Crystal record: SbGaAs2 (R3m)

This crystal was modelled from InGaAs2 (R3m; itself made from InAs by substitution) by replacing In by Sb.

Method
Structure relaxed by PBEsol in the program VASP. Relaxed separately: the machine-learned potential SevenNet-0+D3(BJ), r2SCAN+rVV10 (VASP) and LDA (GPAW).

Computing times, on virtual CPUs of a shared server
Method | k-points | One run
PBEsol (VASP) | 9×9×9 | not given
LDA (GPAW) | 9×9×9 | 4 min on 2 CPUs
r2SCAN+rVV10 (VASP) | 9×9×9 | not given
HSE06 (VASP) | 5×5×5 | not given
SevenNet-0+D3(BJ) | n/a | under 1 s on 1 CPU
One run is the wall time to compute the 4-atom cell from scratch, at fixed geometry with those k-points, plus any analysis of its bands, orbitals and charges, which differs between methods.

The cell's proportions changed by 26% as it relaxed. A machine-learned potential finds that this structure, once disturbed, distorts and gains at least 63 meV per atom.

Structure
data_SbGaAs2
_symmetry_space_group_name_H-M 'R3m'
_symmetry_Int_Tables_number 160
_cell_length_a 3.96
_cell_length_b 3.96
_cell_length_c 24.609
_cell_angle_alpha 90
_cell_angle_beta 90
_cell_angle_gamma 120
loop_
_atom_site_label
_atom_site_fract_x
_atom_site_fract_y
_atom_site_fract_z
Ga1 0 0 0.622
As1 0 0 0.9857
As2 0 0 0.5174
Sb1 0 0 0.1249

Ga has 4 As at 2.41 to 2.57 Å; Sb has 3 As at 2.71 Å.

Stability
At 0 K, PBEsol finds it unstable against strain. In PBEsol it is unstable against its elements.

Properties
Formation energy (eV/atom): PBEsol gives 0.060, SevenNet-0+D3(BJ) gives −0.014, LDA gives 0.074
Volume per atom (Å³): PBEsol gives 27.85, SevenNet-0+D3(BJ) gives 27.37, r2SCAN+rVV10 gives 28.79, LDA gives 27.12
Highest TO phonon at Γ (cm⁻¹): PBEsol gives 268, SevenNet-0+D3(BJ) gives 240

It has no band gap in PBEsol.